Tetragonal WPt7 from first principles

This crystal was modelled from WPd7 (I4/mmm) by replacing Pd by Pt.

r2SCAN: meta-GGA DFT (VASP), gave the structure
HSE06: hybrid DFT (VASP), at the r2SCAN geometry
PBEsol: plane-wave DFT (VASP), relaxed for itself
MACE-MPA-0: machine-learned potential, relaxed for itself

Computing times, on virtual CPUs of a shared Intel Xeon server
Method | k-points | One run
r2SCAN (VASP) | 9×9×9 | not given
r2SCAN (GPAW) | 9×9×9 | 19 min on 8 CPUs
PBEsol (VASP) | 9×9×9 | not given
LAK (VASP) | 9×9×9 | not given
HSE06 (VASP) | 8×8×8 | not given
MACE-MPA-0 | n/a | under 1 s on 1 CPU
One run is the wall time to compute the 8-atom cell from scratch, at fixed geometry with those k-points, plus any analysis of its bands, orbitals and charges, which differs between methods. HSE06 (VASP) takes its exact exchange from every second k-point along each axis.

HSE06 tends to make a metal's bands too wide and its moments too large, so a GGA is often nearer to measurement. The density of states is a broadened average over interpolated bands, and can be 20% or more from the value at the Fermi level itself.

Formation energy (eV/atom): r2SCAN gives −0.152, PBEsol gives −0.162, MACE-MPA-0 gives −0.175
Volume per atom (Å³): r2SCAN gives 15.36, PBEsol gives 15.06, MACE-MPA-0 gives 15.65
Bulk modulus (GPa): MACE-MPA-0 gives 269
Density of states at E_F (states/eV per atom): r2SCAN gives 0.98, HSE06 gives 0.60, PBEsol gives 1.06

It has no band gap in r2SCAN, and the states at the Fermi level are mainly Pt d. It has none in HSE06 either. The tight-binding model GFN1-xTB disagrees on the volume per atom, giving 17.22 Å³.

At 0 K, MACE-MPA-0 finds no imaginary vibration in a supercell of 32 atoms.

{"space_group": "I4/mmm (No. 139)", "abc_angstrom": [3.956, 3.956, 15.709], "angles": [90, 90, 90], "sites": [["Pt", "2b", 0, 0, 0.5], ["Pt", "4e", 0, 0, 0.2532], ["Pt", "8g", 0, 0.5, 0.1198], ["W", "2a", 0, 0, 0]]}